Relaxed structures: LaAs

Biaxial strain was applied to LaAs in the (110) plane. Positive strain is tensile. The atoms and the rest of the lattice relaxed, so that the only stress is the imposed one.

LaAs (Fm-3m), -0.5% biaxial strain in the (110) plane, relaxed in PBE (GPAW):
{"group": "Immm", "cell": {"a": 4.359, "b": 4.396, "c": 6.164}, "sites": [["As", "2c", 0, 0, 0.5], ["La", "2a", 0, 0, 0]]}

LaAs (Fm-3m), -1% biaxial strain in the (110) plane, relaxed in PBE (GPAW):
{"group": "Immm", "cell": {"a": 4.337, "b": 4.412, "c": 6.133}, "sites": [["As", "2c", 0, 0, 0.5], ["La", "2a", 0, 0, 0]]}

LaAs (Fm-3m), -1.5% biaxial strain in the (110) plane, relaxed in PBE (GPAW):
{"group": "Immm", "cell": {"a": 4.315, "b": 4.428, "c": 6.102}, "sites": [["As", "2c", 0, 0, 0.5], ["La", "2a", 0, 0, 0]]}

LaAs (Fm-3m), -1.5% biaxial strain in the (110) plane, other dimensions held, relaxed in PBE (GPAW):
{"group": "Immm", "cell": {"a": 4.315, "b": 4.381, "c": 6.102}, "sites": [["As", "2c", 0, 0, 0.5], ["La", "2a", 0, 0, 0]]}
